Relaxed structures: Y5Si3

The amount of Bi in Y5Si3 was varied, by putting it in place of one Si atom in cells of 32 and 16 atoms. In each cell the atoms and the lattice relaxed.

Y5Si3 (P63/mcm), relaxed in AM05 (SIESTA):
{"group": "P6_3/mcm", "cell": {"a": 8.377, "c": 6.287}, "sites": [["Si", "6g", 0, 0.3949, 0.75], ["Y", "4d", "1/3", "2/3", 0], ["Y", "6g", 0, 0.2445, 0.25]]}

Bi substituting for Si in Y5Si3 (P63/mcm), 8.33% Bi, relaxed in r2SCAN (VASP):
{"group": "Amm2", "cell": {"a": 12.799, "b": 14.762, "c": 8.5}, "sites": [["Bi", "2b", 0.5, 0, 0.3943], ["Si", "2a", 0, 0, 0.3913], ["Si", "4c", 0.2511, 0, 0.6072], ["Si", "4d", 0, 0.1963, 0.8037], ["Si", "4e", 0.5, 0.1972, 0.8011], ["Si", "8f", 0.2481, 0.1958, 0.1972], ["Y", "2a", 0, 0, 0.7559], ["Y", "2b", 0.5, 0, 0.7668], ["Y", "4c", 0.2459, 0, 0.2432], ["Y", "4d", 0, 0.1226, 0.1217], ["Y", "4e", 0.5, 0.1266, 0.1133], ["Y", "8f", 0.1245, 0.1652, 0.4995], ["Y", "8f", 0.2475, 0.1217, 0.8773], ["Y", "8f", 0.3718, 0.174, 0.5038]]}

Bi substituting for Si in Y5Si3 (P63/mcm), 8.33% Bi, relaxed in PBEsol (GPAW):
{"group": "Amm2", "cell": {"a": 12.564, "b": 14.613, "c": 8.414}, "sites": [["Bi", "2b", 0.5, 0, 0.396], ["Si", "2a", 0, 0, 0.3922], ["Si", "4c", 0.2522, 0, 0.6057], ["Si", "4d", 0, 0.197, 0.8032], ["Si", "4e", 0.5, 0.1976, 0.8003], ["Si", "8f", 0.2475, 0.1963, 0.1979], ["Y", "2a", 0, 0, 0.7562], ["Y", "2b", 0.5, 0, 0.7674], ["Y", "4c", 0.246, 0, 0.2428], ["Y", "4d", 0, 0.1226, 0.1216], ["Y", "4e", 0.5, 0.1264, 0.1134], ["Y", "8f", 0.1245, 0.1649, 0.4997], ["Y", "8f", 0.2477, 0.1217, 0.8773], ["Y", "8f", 0.3719, 0.1744, 0.5036]]}

Bi substituting for Si in Y5Si3 (P63/mcm), 8.33% Bi, relaxed in AM05 (SIESTA):
{"group": "Amm2", "cell": {"a": 12.588, "b": 14.63, "c": 8.422}, "sites": [["Bi", "2b", 0.5, 0, 0.3964], ["Si", "2a", 0, 0, 0.3924], ["Si", "4c", 0.2521, 0, 0.6054], ["Si", "4d", 0, 0.1972, 0.803], ["Si", "4e", 0.5, 0.1977, 0.8], ["Si", "8f", 0.2474, 0.1964, 0.1981], ["Y", "2a", 0, 0, 0.7555], ["Y", "2b", 0.5, 0, 0.7675], ["Y", "4c", 0.2459, 0, 0.2433], ["Y", "4d", 0, 0.123, 0.122], ["Y", "4e", 0.5, 0.1268, 0.1135], ["Y", "8f", 0.1245, 0.1648, 0.4997], ["Y", "8f", 0.2477, 0.122, 0.877], ["Y", "8f", 0.3717, 0.1747, 0.5037]]}

Bi substituting for Si in Y5Si3 (P63/mcm), 16.7% Bi, relaxed in r2SCAN (VASP):
16
Lattice="6.408 0 0 0 4.2691 -7.3943 0 4.309 7.4173" pbc="T T T"
Y 4.806 3.271 -5.666
Y 1.602 5.31 -5.574
Si 1.602 2.595 -4.494
Si 4.806 5.957 -4.465
Bi 4.806 1.677 -2.905
Y 0.032 4.374 -2.436
Y 3.172 4.374 -2.436
Y 1.602 1.033 -1.79
Y 4.806 7.422 -1.764
Si 1.602 3.355 -0.009
Si 4.806 5.197 0.025
Y 1.602 6.481 0.032
Y 4.806 2.126 0.107
Y 0.032 4.232 2.412
Y 3.172 4.232 2.412
Si 1.602 2.64 4.507

Bi substituting for Si in Y5Si3 (P63/mcm), 16.7% Bi, relaxed in PBEsol (GPAW):
16
Lattice="6.2888 0 0 0 4.2254 -7.3187 0 4.2676 7.343" pbc="T T T"
Y 4.717 3.24 -5.612
Y 1.572 5.255 -5.516
Si 1.572 2.56 -4.434
Si 4.717 5.901 -4.41
Bi 4.717 1.666 -2.886
Y 0.03 4.333 -2.409
Y 3.115 4.333 -2.409
Y 1.572 1.02 -1.767
Y 4.717 7.351 -1.746
Si 1.572 3.329 -0.011
Si 4.717 5.137 0.027
Y 1.572 6.417 0.034
Y 4.717 2.104 0.104
Y 0.03 4.188 2.386
Y 3.115 4.188 2.386
Si 1.572 2.613 4.454

Bi substituting for Si in Y5Si3 (P63/mcm), 16.7% Bi, relaxed in AM05 (SIESTA):
16
Lattice="6.3033 0 0 0 4.2302 -7.3269 0 4.2755 7.3531" pbc="T T T"
Y 4.727 3.245 -5.621
Y 1.576 5.262 -5.519
Si 1.576 2.562 -4.437
Si 4.727 5.909 -4.411
Bi 4.727 1.67 -2.893
Y 0.031 4.343 -2.409
Y 3.12 4.343 -2.409
Y 1.576 1.022 -1.771
Y 4.727 7.358 -1.749
Si 1.576 3.336 -0.012
Si 4.727 5.141 0.03
Y 1.576 6.424 0.037
Y 4.727 2.111 0.107
Y 0.031 4.19 2.387
Y 3.12 4.19 2.387
Si 1.576 2.618 4.458
